Relaxed structures from a DFT study of As on Nb's site in Nb2O5 (C2/c)

They can include metastable forms and reference structures, such as a clean host or a free molecule. Learned potentials proposed many of the starting structures, and made any amorphous part.

A periodic cell (AsNb19O50), relaxed in r2SCAN:
70
Lattice="6.3972 -7.3394 0.0298 -7.8231 -2.4465 5.3619 -4.9713 -7.3394 -5.4214" pbc="T T T"
Nb -0.563 -13.534 -4.063
Nb -3.533 -11.117 -4.051
O -5.122 -6.784 -4.061
As -3.44 -6.108 -3.937
O -1.682 -15.044 -3.427
O -1.769 -10.135 -3.38
O 2.207 -12.005 -2.938
O -4.282 -9.545 -2.882
O -7.102 -10.074 -2.564
O -0.693 -12.522 -2.548
O -0.717 -7.594 -2.511
O -3.258 -6.913 -2.175
O -3.252 -11.944 -1.995
O 3.14 -9.431 -2.003
O -6.048 -12.696 -1.355
Nb -1.488 -11.017 -1.378
Nb 2.124 -10.989 -1.385
O 0.333 -10.314 -1.394
Nb -7.817 -8.533 -1.397
Nb -4.242 -8.509 -1.407
O -6.03 -7.8 -1.4
Nb -1.399 -6.048 -1.365
O 0.372 -5.325 -1.35
Nb -4.308 -13.556 -1.261
Nb 2.169 -6.062 -1.321
O -2.417 -14.326 -0.692
O -8.877 -11.843 -0.698
O -2.457 -9.419 -0.724
O 3.975 -6.972 -0.664
O -2.46 -4.533 -0.727
O -4.985 -10.039 -0.216
O 1.425 -7.602 -0.176
O -4.979 -5.175 -0.218
O -4.95 -15.009 -0.079
O 1.431 -2.707 -0.12
O -7.814 -14.395 0.138
O -7.823 -9.502 0.146
O -1.463 -7.06 0.14
O -1.441 -11.959 0.197
O -1.425 -2.159 0.177
O -3.951 -7.679 0.649
O -3.956 -2.814 0.621
O -3.957 -12.584 0.696
O -10.423 -10.022 0.701
O 2.491 -5.267 0.708
O -6.799 -11.735 1.327
Nb -8.593 -11.02 1.315
Nb -4.999 -11.035 1.306
O -0.35 -9.299 1.322
Nb -2.146 -8.61 1.34
O -6.76 -6.883 1.325
Nb -8.538 -6.159 1.291
Nb -4.971 -6.145 1.326
O -0.373 -4.455 1.319
Nb -2.146 -3.712 1.321
Nb 1.451 -8.593 1.353
O -9.616 -7.743 1.922
O -3.174 -10.146 1.979
O -3.184 -5.239 1.998
O -5.669 -9.506 2.511
O -5.706 -4.618 2.533
O 0.717 -7.11 2.562
O -8.555 -5.207 2.846
O -2.143 -7.588 2.851
O -4.654 -6.97 3.368
O -4.643 -2.102 3.359
Nb -2.876 -10.988 4.017
O -1.105 -10.24 4
Nb -2.865 -6.041 4.042
Nb -5.718 -3.599 4.053

A periodic cell (AsNb19O50, charge +2), relaxed in r2SCAN:
70
Lattice="6.3972 -7.3394 0.0298 -7.8231 -2.4465 5.3619 -4.9713 -7.3394 -5.4214" pbc="T T T"
Nb -3.511 -11.029 -4.11
Nb -0.647 -13.507 -4.041
O -5.236 -6.761 -3.861
As -3.633 -5.996 -3.628
O -1.703 -15.033 -3.388
O -1.745 -10.103 -3.391
O 2.092 -11.874 -2.908
O -4.286 -9.5 -2.918
O -0.766 -7.582 -2.584
O -0.759 -12.461 -2.527
O -7.089 -10.087 -2.538
O -3.273 -11.851 -2.059
O -3.302 -6.912 -2.111
O 3.18 -9.419 -1.971
Nb -4.157 -13.369 -1.378
Nb -1.396 -10.958 -1.352
Nb -7.825 -8.567 -1.397
Nb -4.278 -8.583 -1.369
Nb -1.358 -6.059 -1.371
O 0.388 -5.321 -1.362
O -6.007 -12.833 -1.282
Nb 2.16 -10.917 -1.252
O 0.371 -10.219 -1.297
O -6.056 -7.834 -1.318
Nb 2.187 -6.08 -1.347
O -2.486 -14.361 -0.694
O -8.87 -11.825 -0.668
O -2.474 -9.421 -0.731
O -2.445 -4.541 -0.705
O 3.974 -6.971 -0.648
O -4.995 -10.129 -0.239
O 1.432 -7.59 -0.177
O -4.973 -5.182 -0.232
O 1.446 -2.581 -0.147
O -4.911 -15.48 -0.021
O -7.825 -14.402 0.146
O -1.442 -7.081 0.141
O -1.511 -11.979 0.168
O -7.882 -9.551 0.162
O -1.38 -2.16 0.202
O -10.694 -9.524 0.391
O -3.946 -7.712 0.649
O -3.922 -2.8 0.646
O -4.009 -12.69 0.668
O 2.465 -5.218 0.691
Nb -8.367 -11.127 1.31
Nb -4.875 -11.042 1.335
O -0.338 -9.322 1.312
Nb -2.115 -8.587 1.335
O -6.776 -6.902 1.305
Nb -8.557 -6.197 1.306
Nb -4.973 -6.187 1.296
O -0.327 -4.438 1.337
Nb -2.111 -3.737 1.34
O -6.684 -11.85 1.439
Nb 1.438 -8.571 1.357
O -3.165 -10.167 1.954
O -9.719 -7.711 2.011
O -3.17 -5.248 2
O -5.715 -4.629 2.433
O -5.679 -9.524 2.486
O 0.709 -7.103 2.564
O -8.566 -5.206 2.828
O -2.148 -7.606 2.862
O -4.635 -2.109 3.319
O -4.654 -6.968 3.354
O -1.102 -10.236 3.897
Nb -5.726 -3.614 3.925
Nb -2.87 -6.064 4.041
Nb -2.851 -10.989 4.053

A periodic cell (AsNb19O50, charge +4), relaxed in r2SCAN:
70
Lattice="6.3972 -7.3394 0.0298 -7.8231 -2.4465 5.3619 -4.9713 -7.3394 -5.4214" pbc="T T T"
Nb -3.414 -11.027 -4.087
Nb -0.586 -13.57 -3.967
O -5.101 -6.797 -3.792
As -3.38 -6.422 -3.8
O -1.703 -15.003 -3.317
O -1.722 -10.13 -3.336
O -4.254 -9.527 -2.914
O -0.659 -12.462 -2.524
O -7.072 -10.065 -2.481
O -0.715 -7.545 -2.51
O -3.265 -6.932 -2.085
O -3.199 -11.874 -2.004
O 3.146 -9.504 -1.99
O 0.432 -10.266 -1.358
Nb -4.317 -8.599 -1.359
O -6.056 -12.661 -1.313
Nb -1.36 -10.959 -1.321
Nb -7.847 -8.543 -1.334
O -6.07 -7.808 -1.332
Nb -1.376 -6.029 -1.316
Nb 2.207 -6.037 -1.275
O 0.402 -5.326 -1.3
Nb -4.202 -13.254 -1.242
Nb 2.209 -10.77 -0.871
O -8.854 -11.891 -0.679
O -2.453 -9.437 -0.72
O -2.584 -14.378 -0.629
O 4.018 -6.991 -0.616
O -2.456 -4.499 -0.63
O -6.336 -15.233 -0.463
O -4.974 -5.202 -0.289
O -4.993 -10.091 -0.196
O 1.444 -2.739 -0.202
O 1.457 -7.52 -0.056
O -7.509 -14.506 0.082
O -1.462 -11.989 0.206
O -7.831 -9.528 0.2
O -1.441 -7.064 0.154
O -1.421 -2.156 0.222
O -5.177 -14.879 0.278
O -3.971 -7.698 0.637
O -3.973 -12.576 0.71
O -10.416 -10.112 0.692
O 2.685 -5.188 0.713
O -3.979 -2.726 0.799
O -0.36 -9.321 1.329
Nb -2.172 -8.637 1.301
O -6.804 -6.916 1.288
Nb -8.582 -6.162 1.314
Nb -5.03 -6.193 1.269
O -6.758 -11.813 1.391
Nb -8.493 -11.034 1.36
Nb -5.011 -11.009 1.401
O -0.24 -4.478 1.426
Nb -1.935 -3.661 1.384
Nb 1.309 -8.402 1.533
O -3.171 -10.18 2.036
O -9.858 -7.706 2.012
O -3.141 -5.189 1.985
O -5.674 -4.628 2.449
O -5.67 -9.514 2.567
O -2.202 -7.546 2.746
O 0.599 -7.055 2.699
O -8.562 -5.252 2.879
O -4.645 -6.949 3.35
O -4.66 -2.092 3.397
Nb -2.864 -5.915 3.813
Nb -2.842 -10.968 4.021
O -1.07 -10.285 4.018
Nb -5.685 -3.654 3.983

A periodic cell (AsNb19O50, charge -2), relaxed in r2SCAN:
70
Lattice="6.3972 -7.3394 0.0298 -7.8231 -2.4465 5.3619 -4.9713 -7.3394 -5.4214" pbc="T T T"
O -5.335 -6.825 -4.188
Nb -0.7 -13.497 -4.055
Nb -3.542 -11.059 -4.052
As -3.681 -6.005 -4.074
O -1.731 -15.045 -3.399
O -1.732 -10.177 -3.404
O 2.065 -11.888 -2.971
O -4.228 -9.504 -2.899
O -7.1 -10.056 -2.552
O -0.686 -12.534 -2.494
O -0.733 -7.631 -2.503
O -3.23 -11.906 -1.995
O 3.165 -9.443 -1.984
O -3.226 -6.997 -1.808
O -6.027 -12.652 -1.395
Nb 2.122 -10.999 -1.367
Nb -7.81 -8.52 -1.379
O -6.033 -7.789 -1.387
Nb -4.292 -13.503 -1.302
Nb -1.461 -11.02 -1.349
O 0.353 -10.27 -1.348
Nb -4.239 -8.523 -1.343
Nb -1.454 -6.096 -1.338
Nb 2.142 -6.065 -1.331
O 0.37 -5.376 -1.293
O -8.805 -11.899 -0.795
O -2.445 -14.332 -0.664
O -2.439 -9.444 -0.676
O 3.942 -6.978 -0.674
O -2.446 -4.521 -0.695
O -5.092 -14.934 -0.221
O -4.973 -10.069 -0.187
O 1.433 -7.639 -0.184
O -4.946 -5.192 -0.227
O 1.421 -2.773 -0.189
O -7.855 -14.37 0.171
O -1.374 -11.939 0.203
O -7.784 -9.496 0.151
O -1.395 -7.064 0.23
O -1.421 -2.159 0.19
O -10.263 -10.294 0.516
O -3.936 -12.598 0.701
O -3.951 -7.721 0.733
O 2.436 -5.27 0.706
O -3.948 -2.814 0.673
O -6.774 -11.763 1.276
Nb -5.012 -11.064 1.341
Nb -8.622 -11.029 1.298
Nb -2.145 -8.615 1.35
O -6.737 -6.889 1.319
Nb -8.549 -6.165 1.349
Nb -4.982 -6.141 1.35
O -0.364 -4.43 1.348
Nb -2.149 -3.717 1.339
O -0.346 -9.341 1.364
Nb 1.433 -8.607 1.358
O -3.173 -10.145 2.012
O -3.129 -5.271 1.983
O -9.421 -7.638 2.093
O -5.706 -9.532 2.507
O 0.725 -7.073 2.528
O -5.639 -4.649 2.514
O -2.113 -7.634 2.892
O -8.498 -5.121 2.86
O -4.642 -6.997 3.368
O -4.645 -2.083 3.364
Nb -2.851 -10.967 4.039
O -1.067 -10.236 4.028
Nb -2.824 -6.077 4.036
Nb -5.679 -3.597 4.069

A periodic cell (AsNb19O50, charge -1, atomic moments summing to 0.9 μB), relaxed in r2SCAN:
70
Lattice="6.3972 -7.3394 0.0298 -7.8231 -2.4465 5.3619 -4.9713 -7.3394 -5.4214" pbc="T T T"
Nb -0.6 -13.518 -4.069
Nb -3.537 -11.086 -4.059
O -5.203 -6.838 -4.111
As -3.504 -6.091 -4.021
O -1.702 -15.039 -3.426
O -1.754 -10.141 -3.401
O 2.143 -11.942 -2.968
O -4.258 -9.54 -2.885
O -7.098 -10.062 -2.567
O -0.689 -12.522 -2.535
O -0.713 -7.606 -2.518
O -3.239 -11.927 -2.002
O 3.149 -9.43 -1.998
O -3.24 -6.959 -2.041
O -6.041 -12.675 -1.372
Nb -1.477 -11.018 -1.368
Nb 2.118 -10.996 -1.394
O 0.338 -10.29 -1.384
Nb -7.81 -8.518 -1.403
Nb -4.238 -8.503 -1.387
O -6.032 -7.785 -1.4
Nb -1.433 -6.066 -1.371
Nb -4.299 -13.526 -1.295
Nb 2.148 -6.055 -1.327
O 0.362 -5.339 -1.346
O -2.421 -14.315 -0.694
O -8.854 -11.857 -0.737
O -2.45 -9.43 -0.705
O 3.963 -6.969 -0.676
O -2.455 -4.526 -0.722
O -4.981 -15.002 -0.173
O -4.988 -10.047 -0.209
O 1.428 -7.61 -0.189
O -4.966 -5.174 -0.222
O 1.424 -2.723 -0.154
O -7.82 -14.385 0.14
O -7.813 -9.493 0.134
O -1.408 -11.948 0.197
O -1.437 -7.058 0.167
O -1.423 -2.162 0.171
O -10.378 -10.098 0.621
O -3.951 -2.808 0.643
O -3.949 -12.585 0.687
O -3.954 -7.69 0.675
O 2.473 -5.261 0.7
O -6.795 -11.735 1.302
Nb -8.606 -11.017 1.299
Nb -5.003 -11.039 1.314
O -0.347 -9.309 1.333
Nb -2.142 -8.604 1.334
Nb 1.45 -8.595 1.346
O -6.753 -6.88 1.318
Nb -8.553 -6.165 1.304
Nb -4.982 -6.138 1.333
O -0.368 -4.445 1.324
Nb -2.145 -3.711 1.32
O -3.179 -10.139 1.985
O -9.551 -7.711 1.964
O -3.163 -5.246 1.989
O -5.683 -9.509 2.507
O 0.721 -7.083 2.532
O -5.677 -4.624 2.528
O -8.543 -5.174 2.839
O -2.132 -7.596 2.857
O -4.649 -6.975 3.363
O -4.644 -2.087 3.351
Nb -2.875 -10.976 4.017
O -1.095 -10.237 3.992
Nb -2.852 -6.048 4.032
Nb -5.707 -3.581 4.056

A periodic cell (AsNb19O50, charge +1, atomic moments summing to 0.8 μB), relaxed in r2SCAN:
70
Lattice="6.3972 -7.3394 0.0298 -7.8231 -2.4465 5.3619 -4.9713 -7.3394 -5.4214" pbc="T T T"
Nb -3.52 -11.071 -4.1
Nb -0.575 -13.534 -4.049
O -5.143 -6.785 -4.009
As -3.457 -6.166 -3.818
O -1.694 -15.04 -3.423
O -1.768 -10.118 -3.389
O 2.216 -12.021 -2.959
O -4.287 -9.53 -2.894
O -7.11 -10.086 -2.55
O -0.713 -12.503 -2.545
O -0.716 -7.595 -2.502
O -3.264 -6.926 -2.134
O -3.245 -11.883 -2.038
O 3.149 -9.446 -2.005
Nb -4.21 -13.4 -1.368
Nb -1.422 -10.969 -1.37
Nb 2.158 -11.001 -1.38
O 0.375 -10.284 -1.382
Nb -7.817 -8.551 -1.412
Nb -4.263 -8.54 -1.389
O -6.045 -7.802 -1.39
O -6.029 -12.775 -1.303
Nb -1.364 -6.053 -1.347
Nb 2.183 -6.072 -1.323
O 0.39 -5.315 -1.338
O -2.507 -14.368 -0.689
O -8.877 -11.833 -0.699
O -2.459 -9.421 -0.729
O 3.977 -6.974 -0.656
O -2.446 -4.535 -0.72
O -4.994 -10.07 -0.23
O 1.425 -7.598 -0.175
O -4.973 -5.183 -0.231
O 1.424 -2.68 -0.167
O -4.971 -15.104 -0.055
O -7.821 -14.398 0.148
O -7.828 -9.501 0.147
O -1.472 -11.981 0.157
O -1.458 -7.062 0.161
O -1.42 -2.156 0.184
O -3.951 -2.819 0.608
O -3.978 -12.613 0.677
O -10.452 -9.96 0.695
O -3.959 -7.686 0.656
O 2.485 -5.245 0.704
Nb -8.556 -11.017 1.314
Nb -4.979 -11.039 1.312
O -0.352 -9.308 1.312
Nb -2.146 -8.601 1.348
Nb 1.447 -8.608 1.34
O -6.772 -6.873 1.307
Nb -8.561 -6.18 1.297
Nb -4.974 -6.146 1.318
O -0.357 -4.44 1.334
Nb -2.137 -3.722 1.321
O -6.793 -11.741 1.352
O -3.185 -10.155 1.968
O -9.632 -7.756 1.961
O -3.179 -5.24 1.996
O -5.671 -9.509 2.505
O -5.708 -4.602 2.51
O 0.706 -7.102 2.558
O -8.562 -5.208 2.834
O -2.155 -7.598 2.861
O -4.645 -2.09 3.339
O -4.653 -6.963 3.371
Nb -2.87 -10.99 4.021
O -1.11 -10.234 3.975
Nb -5.72 -3.585 4.022
Nb -2.883 -6.052 4.051

A periodic cell (AsNb19O50, charge +3, atomic moments summing to 0.9 μB), relaxed in r2SCAN:
70
Lattice="6.3972 -7.3394 0.0298 -7.8231 -2.4465 5.3619 -4.9713 -7.3394 -5.4214" pbc="T T T"
Nb -3.502 -10.987 -4.167
Nb -0.663 -13.461 -4.046
O -5.202 -6.681 -3.82
O -1.705 -14.991 -3.372
O -1.752 -10.078 -3.416
As -3.709 -5.885 -3.329
O -4.28 -9.456 -2.972
O 2.043 -11.734 -2.901
O -0.758 -12.43 -2.532
O -7.1 -10.059 -2.52
O -0.758 -7.551 -2.546
O -3.255 -11.77 -2.101
O 3.176 -9.392 -1.978
O -3.306 -6.905 -2.009
Nb -4.17 -13.224 -1.405
Nb -1.386 -10.925 -1.357
Nb -7.846 -8.53 -1.416
Nb 2.215 -6.072 -1.353
O -6.023 -12.765 -1.333
O 0.375 -10.171 -1.286
Nb -4.321 -8.665 -1.349
O -6.069 -7.818 -1.31
Nb -1.319 -6.03 -1.311
O 0.421 -5.298 -1.33
Nb 2.166 -10.818 -1.121
O -2.625 -14.387 -0.681
O -8.877 -11.845 -0.729
O -2.472 -9.4 -0.75
O 3.998 -6.958 -0.654
O -2.44 -4.51 -0.68
O -5.002 -10.167 -0.253
O -4.966 -5.2 -0.299
O 1.431 -2.673 -0.279
O 1.448 -7.568 -0.169
O -7.791 -14.39 0.13
O -1.552 -11.982 0.134
O -7.945 -9.508 0.151
O -1.417 -7.056 0.186
O -1.394 -2.153 0.198
O -10.996 -8.839 0.289
O -10.486 -10.076 0.468
O -4.06 -12.702 0.644
O -3.946 -7.737 0.636
O 2.5 -5.201 0.692
O -3.939 -2.764 0.683
Nb -4.988 -6.207 1.231
Nb -8.431 -11.055 1.321
O -0.346 -9.322 1.309
Nb -2.132 -8.589 1.333
O -6.812 -6.907 1.259
Nb -8.584 -6.194 1.29
O -6.726 -11.789 1.407
Nb -4.911 -11.051 1.374
Nb 1.383 -8.486 1.404
O -0.313 -4.422 1.361
Nb -2.095 -3.731 1.365
O -3.168 -10.168 1.953
O -3.179 -5.24 1.96
O -9.766 -7.684 2.085
O -5.741 -4.639 2.286
O -5.686 -9.504 2.468
O 0.676 -7.069 2.593
O -8.571 -5.188 2.801
O -2.147 -7.617 2.864
O -4.658 -6.958 3.318
O -4.651 -2.115 3.301
Nb -5.676 -3.687 3.815
O -1.048 -10.258 3.946
Nb -2.814 -10.973 4.05
Nb -2.873 -6.065 4.016

A periodic cell (AsNb47O120), relaxed in r2SCAN:
168
Lattice="-12.7944 0 -0.0595 -3.5454 7.3394 -10.813 -3.5454 -7.3394 -10.813" pbc="T T T"
O -17.499 -0.233 -20.921
O -7.229 0.554 -20.261
O -10.197 -0.363 -19.65
O -12.755 0.275 -19.114
O -15.617 -0.276 -18.756
O -18.165 0.42 -18.437
O -11.741 -2.084 -18.258
Nb -9.946 -1.181 -17.592
Nb -6.372 -1.165 -17.61
O -8.156 -0.45 -17.599
Nb -12.757 1.244 -17.572
Nb -16.313 1.276 -17.627
O -14.548 2.001 -17.61
O -17.374 -2.063 -16.997
O -17.366 2.798 -16.982
O -10.97 0.351 -16.913
O -7.091 -2.71 -16.432
O -13.489 -0.288 -16.397
O -7.096 2.152 -16.437
O -9.936 -2.173 -16.062
O -16.367 0.275 -16.11
O -9.939 2.706 -16.044
O -12.46 -2.821 -15.56
O -6.072 -0.351 -15.569
O -12.468 2.091 -15.534
O -8.87 -4.443 -14.906
Nb -10.658 -3.72 -14.895
Nb -7.09 -3.707 -14.903
O -15.291 -2 -14.929
Nb -17.07 -1.269 -14.933
Nb -13.496 -1.306 -14.87
O -8.888 0.456 -14.874
Nb -10.68 1.176 -14.855
Nb -7.102 1.179 -14.891
O -15.278 2.9 -14.912
Nb -17.068 3.618 -14.933
Nb -13.498 3.643 -14.882
O -5.29 -2.807 -14.224
O -11.697 -0.378 -14.211
O -5.301 2.079 -14.22
O -11.69 4.537 -14.218
O -14.209 -4.673 -13.695
O -7.815 -2.18 -13.725
O -14.214 0.257 -13.73
O -7.819 2.725 -13.726
O -14.212 5.186 -13.703
O -17.051 -5.172 -13.401
O -10.651 -2.747 -13.355
O -17.062 -0.279 -13.403
O -17.057 4.595 -13.395
O -10.67 2.174 -13.333
O -6.77 -4.535 -12.854
O -13.2 -2.167 -12.826
O -6.796 0.347 -12.844
O -13.188 2.812 -12.845
O -6.783 5.241 -12.844
Nb -11.342 -6.081 -12.201
Nb -7.764 -6.077 -12.176
O -9.553 -5.36 -12.186
Nb -4.975 -3.627 -12.171
O -15.98 -2.931 -12.202
Nb -11.427 -1.233 -12.187
Nb -7.827 -1.197 -12.188
O -9.622 -0.507 -12.186
Nb -14.21 1.256 -12.207
Nb -4.993 1.254 -12.171
O -15.997 1.978 -12.219
Nb -11.398 3.737 -12.175
Nb -7.815 3.706 -12.187
O -9.601 4.436 -12.179
Nb -4.983 6.137 -12.178
Nb -14.226 6.211 -12.185
Nb -14.239 -3.778 -12.094
O -12.346 -4.545 -11.524
O -6.003 -2.092 -11.519
O -12.405 0.344 -11.534
O -6.008 2.803 -11.52
O -12.425 5.285 -11.506
O -8.508 -2.755 -11.018
O -14.925 -0.286 -11.048
O -8.526 2.159 -11.028
O -14.925 4.653 -11.028
O -8.5 7.059 -11.017
O -14.88 -5.233 -10.913
O -11.35 -7.057 -10.661
O -11.379 2.733 -10.655
O -4.953 -4.621 -10.64
O -11.364 -2.19 -10.626
O -4.978 0.268 -10.64
O -4.965 5.172 -10.63
O -13.895 2.083 -10.171
O -7.433 -5.275 -10.129
O -13.875 -2.816 -10.139
O -7.5 -0.374 -10.145
O -7.496 4.528 -10.141
Nb -5.524 -6.196 -9.473
O -10.285 -4.466 -9.477
Nb -8.477 -3.764 -9.496
Nb -12.06 -3.729 -9.503
O -3.904 -2.002 -9.464
Nb -14.913 -1.277 -9.52
Nb -5.693 -1.282 -9.476
O -10.303 0.454 -9.493
Nb -12.089 1.171 -9.502
Nb -8.514 1.173 -9.493
O -3.904 2.905 -9.474
Nb -14.911 3.625 -9.524
Nb -5.693 3.624 -9.472
O -10.311 5.4 -9.483
Nb -12.109 6.112 -9.499
Nb -8.5 6.085 -9.482
As -14.798 -6.115 -9.393
O -13.15 -5.313 -8.882
O -13.12 4.552 -8.851
O -6.702 -2.827 -8.816
O -13.107 -0.372 -8.845
O -6.713 2.078 -8.826
O -2.743 -4.675 -8.36
O -9.215 -2.204 -8.318
O -2.832 0.27 -8.3
O -9.233 2.722 -8.33
O -2.861 5.171 -8.302
O -5.646 -5.192 -7.953
O -12.091 -2.769 -7.952
O -12.087 2.173 -7.975
O -5.685 -0.287 -7.947
O -5.682 4.603 -7.935
O -14.606 -2.102 -7.476
O -8.204 0.35 -7.451
O -14.606 2.814 -7.484
O -8.185 -4.561 -7.43
Nb -6.393 -3.662 -6.773
Nb -2.816 -3.668 -6.808
O -4.597 -2.946 -6.804
Nb -12.797 -1.193 -6.808
Nb -9.215 -1.204 -6.801
O -11.009 -0.484 -6.814
Nb -6.403 1.256 -6.781
Nb -2.827 1.264 -6.772
O -4.615 1.983 -6.78
Nb -12.799 3.717 -6.815
Nb -9.225 3.707 -6.796
O -11.011 4.434 -6.803
O -13.82 0.354 -6.162
O -7.412 -2.108 -6.123
O -7.423 2.801 -6.131
O -9.946 -2.724 -5.609
O -3.554 -0.28 -5.608
O -9.944 2.171 -5.626
O -12.795 -2.177 -5.272
O -12.804 2.732 -5.283
O -6.392 0.271 -5.247
O -2.526 -2.825 -4.76
O -8.911 -0.364 -4.749
O -2.522 2.084 -4.733
O -5.327 -1.997 -4.086
Nb -7.116 -1.27 -4.081
Nb -3.539 -1.277 -4.085
O -11.727 0.454 -4.123
Nb -13.514 1.176 -4.117
Nb -9.94 1.181 -4.093
O -1.737 -0.374 -3.414
O -8.126 2.076 -3.428
O -4.234 0.262 -2.891
O -7.082 -0.288 -2.546
O -9.605 0.355 -2.051
O -12.466 -0.44 -1.442
O -2.412 0.358 -0.687

A periodic cell (AsNb47O120, charge +2), relaxed in r2SCAN:
168
Lattice="-12.7944 0 -0.0595 -3.5454 7.3394 -10.813 -3.5454 -7.3394 -10.813" pbc="T T T"
O -7.324 0.569 -20.082
O -10.197 -0.375 -19.622
O -12.758 0.279 -19.145
O -15.662 -0.257 -18.838
O -18.203 0.423 -18.378
O -11.712 -2.088 -18.221
Nb -16.279 1.268 -17.62
Nb -12.732 1.252 -17.606
O -14.53 2.005 -17.621
Nb -6.405 -1.254 -17.534
Nb -9.933 -1.209 -17.54
O -8.155 -0.46 -17.533
O -17.37 -2.081 -16.977
O -17.37 2.783 -16.969
O -10.967 0.345 -16.917
O -13.507 -0.286 -16.466
O -7.107 -2.757 -16.411
O -7.107 2.161 -16.426
O -16.346 0.246 -16.115
O -9.912 -2.179 -16.004
O -9.953 2.721 -16.042
O -12.461 2.071 -15.551
O -12.449 -2.803 -15.542
O -6.061 -0.364 -15.544
O -8.869 -4.45 -14.852
Nb -10.662 -3.726 -14.866
Nb -7.085 -3.742 -14.852
O -15.265 -1.996 -14.899
Nb -17.052 -1.271 -14.915
Nb -13.486 -1.256 -14.929
O -8.879 0.458 -14.856
Nb -10.659 1.182 -14.858
Nb -7.085 1.177 -14.889
O -15.265 2.875 -14.927
Nb -17.041 3.603 -14.927
Nb -13.481 3.612 -14.924
O -5.271 -2.82 -14.199
O -11.68 -0.376 -14.207
O -5.292 2.073 -14.218
O -11.706 4.545 -14.224
O -14.191 0.283 -13.758
O -14.249 5.162 -13.776
O -14.205 -4.68 -13.682
O -7.794 -2.176 -13.716
O -7.81 2.722 -13.72
O -17.052 -5.186 -13.388
O -17.04 -0.286 -13.384
O -17.065 4.579 -13.392
O -10.67 -2.736 -13.329
O -10.674 2.18 -13.335
O -13.198 -2.102 -12.877
O -13.193 2.83 -12.855
O -6.767 -4.543 -12.828
O -6.772 0.351 -12.835
O -6.786 5.247 -12.837
Nb -14.258 6.168 -12.278
Nb -11.355 -6.128 -12.198
Nb -14.082 -3.619 -12.201
Nb -4.947 -3.644 -12.159
Nb -11.333 -1.169 -12.18
Nb -7.767 -1.198 -12.177
O -9.57 -0.466 -12.151
Nb -14.198 1.262 -12.219
Nb -4.976 1.265 -12.159
O -15.976 1.988 -12.218
Nb -11.404 3.738 -12.19
Nb -7.814 3.695 -12.183
O -9.606 4.428 -12.176
Nb -5.003 6.126 -12.171
Nb -7.776 -6.077 -12.147
O -9.585 -5.386 -12.148
O -15.927 -3.046 -12.113
O -12.409 -4.589 -11.514
O -5.979 -2.103 -11.514
O -12.385 0.36 -11.546
O -5.993 2.806 -11.512
O -12.424 5.317 -11.46
O -14.899 -0.303 -11.059
O -8.512 -2.744 -11.026
O -8.515 2.171 -11.011
O -14.891 4.761 -10.977
O -8.504 7.034 -11.01
O -14.835 -5.661 -10.845
O -11.432 -2.197 -10.659
O -11.383 2.748 -10.661
O -11.405 -7.114 -10.642
O -4.94 -4.641 -10.621
O -4.971 0.276 -10.629
O -4.943 5.172 -10.619
O -14.216 -7.032 -10.421
O -13.938 -2.896 -10.16
O -13.888 2.102 -10.183
O -7.468 -5.262 -10.12
O -7.483 -0.368 -10.137
O -7.454 4.525 -10.138
Nb -5.583 -6.155 -9.456
O -10.318 -4.445 -9.489
Nb -12.102 -3.736 -9.487
Nb -8.508 -3.732 -9.495
O -3.898 -1.982 -9.465
Nb -14.908 -1.277 -9.523
Nb -5.689 -1.267 -9.455
O -10.297 0.467 -9.497
Nb -12.081 1.175 -9.504
Nb -8.499 1.178 -9.48
O -3.865 2.915 -9.475
Nb -14.877 3.643 -9.512
Nb -5.66 3.617 -9.457
Nb -11.875 5.983 -9.485
Nb -8.371 6.097 -9.459
O -10.181 5.264 -9.375
As -14.986 -5.996 -9.062
O -13.101 -0.376 -8.859
O -13.088 4.57 -8.854
O -13.255 -5.26 -8.79
O -6.714 -2.812 -8.814
O -6.696 2.082 -8.813
O -2.877 -4.544 -8.328
O -9.231 -2.176 -8.334
O -2.821 0.277 -8.306
O -9.215 2.716 -8.307
O -2.848 5.175 -8.284
O -12.095 -2.746 -7.962
O -12.087 2.175 -7.975
O -5.699 -5.167 -7.927
O -5.676 -0.283 -7.921
O -5.665 4.604 -7.92
O -14.608 -2.078 -7.462
O -14.597 2.826 -7.495
O -8.204 -4.529 -7.434
O -8.194 0.357 -7.443
Nb -6.41 -3.642 -6.766
O -4.61 -2.897 -6.762
Nb -12.786 -1.177 -6.799
Nb -9.218 -1.191 -6.804
O -11.005 -0.461 -6.808
Nb -6.395 1.261 -6.764
Nb -2.819 1.269 -6.778
O -4.605 1.985 -6.769
Nb -12.784 3.707 -6.797
Nb -9.215 3.707 -6.781
O -11.005 4.443 -6.789
Nb -2.832 -3.565 -6.677
O -13.818 0.362 -6.162
O -7.423 -2.091 -6.115
O -7.414 2.804 -6.098
O -9.941 -2.734 -5.636
O -3.553 -0.272 -5.601
O -9.941 2.192 -5.609
O -12.798 -2.179 -5.275
O -12.795 2.724 -5.267
O -6.389 0.277 -5.227
O -8.909 -0.359 -4.753
O -2.53 -2.815 -4.741
O -2.516 2.077 -4.719
O -5.331 -1.994 -4.073
Nb -7.113 -1.271 -4.086
Nb -3.554 -1.237 -4.06
O -11.723 0.443 -4.135
Nb -13.508 1.167 -4.107
Nb -9.942 1.169 -4.096
O -1.751 -0.371 -3.416
O -8.128 2.07 -3.393
O -4.252 0.277 -2.878
O -7.089 -0.301 -2.53
O -9.614 0.326 -2.085
O -12.49 -0.46 -1.521
O -2.435 0.352 -0.661
